Computed properties of Mg2NiSi (P63/mmc)

The starting structure is a calculated one from the Alexandria database (agm002159860).

Our DFT code relaxed the cell in r2SCAN, with our DFT code's soft PAW datasets, plane waves to 500 eV, Gaussian smearing of 0.1 eV. That geometry also served for the hybrid HISS (our DFT code). A copy was also relaxed with PBEsol (our DFT code) and the machine-learned potential MACE-MPA-0.

Computing times, on virtual CPUs of a shared Intel Xeon server
Method | k-points | One run
r2SCAN (our DFT code) | 11×11×5 | 51 s on 1 CPU
r2SCAN (VASP) | 11×11×5 | not given
PBEsol (our DFT code) | 11×11×5 | 44 s on 1 CPU
r2SCAN+rVV10 (our DFT code) | 11×11×5 | 36 s on 1 CPU
MS-PBEl (VASP) | 11×11×5 | not given
HSE06 (our DFT code) | 9×9×4 | 75 s on 6 CPUs
HISS (our DFT code) | 9×9×4 | 71 s on 6 CPUs
MACE-MPA-0 | n/a | under 1 s on 1 CPU
PBEsol+DMFT (w2dynamics) | 12×12×6 | not given
One run is the wall time to compute the 8-atom cell from scratch, at fixed geometry with those k-points, plus any analysis of its bands, orbitals and charges, which differs between methods. DMFT's k-points and times are for primitive cells, which can have fewer atoms, and one run covers its bands and all the iterations of its loop.

The properties listed below are for a state with no moment on Ni. HISS tends to make a metal's bands too wide and its moments too large, so a GGA is often nearer to measurement. HISS is a doubly range-separated hybrid on PBE, with exact exchange only at middle range. The density of states is a broadened average over interpolated bands, and can be 20% or more from the value at the Fermi level itself.

The crystal is hexagonal (P63/mmc). Its primitive cell in extended XYZ format, in Å:
8
Lattice="4.0916 0 0 -2.0458 3.5434 0 0 0 8.6077" pbc="T T T"
Mg 0 2.362 5.065
Mg 2.046 1.181 3.543
Mg 2.046 1.181 0.761
Mg 0 2.362 7.847
Si 0 0 2.152
Si 0 0 6.456
Ni 0 2.362 2.152
Ni 2.046 1.181 6.456

Property | r2SCAN | PBEsol | MACE-MPA-0 | HISS
Formation energy (eV/atom) | −0.276 | −0.308 | −0.278 | n/a
Volume per atom (Å³) | 15.60 | 15.47 | 15.68 | n/a
Bulk modulus (GPa) | n/a | 85 | 84 | n/a
Density of states at E_F (states/eV per atom) | 0.33 | 0.34 | n/a | 0.26
Shear modulus (GPa) | n/a | 59 | 57 | n/a
Debye temperature from elasticity (K) | n/a | 531 | 523 | n/a
Highest phonon at Γ (cm⁻¹) | n/a | 349 | 339 | n/a

It has no band gap in r2SCAN. It has none in HSE06 or HISS either. Dynamical mean-field theory (PBEsol+DMFT in w2dynamics; U = 8.5 eV and J = 0.93 eV on Ni d) describes the paramagnet at 600 K. Such results depend on U and J. The paramagnet is a Fermi liquid. It has a mass enhancement of 1.1 and no large unscreened d moment.

At 0 K, MACE-MPA-0 finds it unstable, with imaginary vibration in a supercell of 32 atoms (down to 26i cm⁻¹).